Relaxed structures: MoNbAs2

Films of MoNbAs2 with (10-10) faces were cut to different thicknesses. Each has the bulk's composition, and bare surfaces. The in-plane lattice was held at the bulk's, and all atoms relaxed.

MoNbAs2 (P-3m1), relaxed in PBEsol (Quantum ESPRESSO):
{"group": "P-3m1", "cell": {"a": 3.327, "c": 6.863}, "sites": [["As", "2d", "1/3", "2/3", 0.244], ["Mo", "1a", 0, 0, 0], ["Nb", "1b", 0, 0, 0.5]]}

The (10-10) surface of MoNbAs2 (P-3m1), 5.8 Å film, relaxed in PBEsol (Quantum ESPRESSO):
8
Lattice="3.3268 0 0 0 6.8624 0 0 0 17.7976" pbc="T T F"
As 0 1.647 6.415
Mo 1.663 0.262 7.816
Nb 1.663 3.175 7.789
As 0 5.218 7.82
As 1.663 1.644 9.977
Nb 0 3.687 10.009
Mo 0 6.6 9.981
As 1.663 5.215 11.383

The (10-10) surface of MoNbAs2 (P-3m1), 8.6 Å film, relaxed in PBEsol (Quantum ESPRESSO):
12
Lattice="3.3268 0 0 0 6.8624 0 0 0 20.6761" pbc="T T F"
As 0 1.607 6.443
Nb 1.663 3.325 7.566
Mo 1.663 0.077 7.659
As 0 5.159 8.296
As 1.663 1.689 9.444
Mo 0 0 10.338
Nb 0 3.431 10.338
As 1.663 5.173 11.232
As 0 1.704 12.38
Mo 1.663 6.785 13.017
Nb 1.663 3.538 13.11
As 0 5.256 14.233

The (10-10) surface of MoNbAs2 (P-3m1), 11.5 Å film, relaxed in PBEsol (Quantum ESPRESSO):
16
Lattice="3.3268 0 0 0 6.8624 0 0 0 23.5547" pbc="T T F"
As 0 1.591 6.412
Nb 1.663 3.304 7.548
Mo 1.663 0.075 7.68
As 0 5.138 8.246
As 1.663 1.712 9.449
Mo 0 6.821 10.231
Nb 0 3.49 10.348
As 1.663 5.234 11.332
As 0 1.629 12.223
Nb 1.663 3.373 13.207
Mo 1.663 0.042 13.324
As 0 5.151 14.105
As 1.663 1.724 15.309
Mo 0 6.788 15.875
Nb 0 3.558 16.007
As 1.663 5.271 17.143

The (10-10) surface of MoNbAs2 (P-3m1), 14.4 Å film, relaxed in PBEsol (Quantum ESPRESSO):
20
Lattice="3.3268 0 0 0 6.8624 0 0 0 26.4332" pbc="T T F"
As 0 1.595 6.415
Nb 1.663 3.313 7.557
Mo 1.663 0.074 7.676
As 0 5.148 8.255
As 1.663 1.702 9.44
Nb 0 3.471 10.338
Mo 0 6.832 10.288
As 1.663 5.2 11.295
As 0 1.664 12.232
Mo 1.663 0 13.217
Nb 1.663 3.431 13.217
As 0 5.198 14.201
As 1.663 1.662 15.138
Mo 0 0.03 16.145
Nb 0 3.391 16.095
As 1.663 5.16 16.993
As 0 1.714 18.178
Mo 1.663 6.788 18.757
Nb 1.663 3.549 18.877
As 0 5.267 20.018
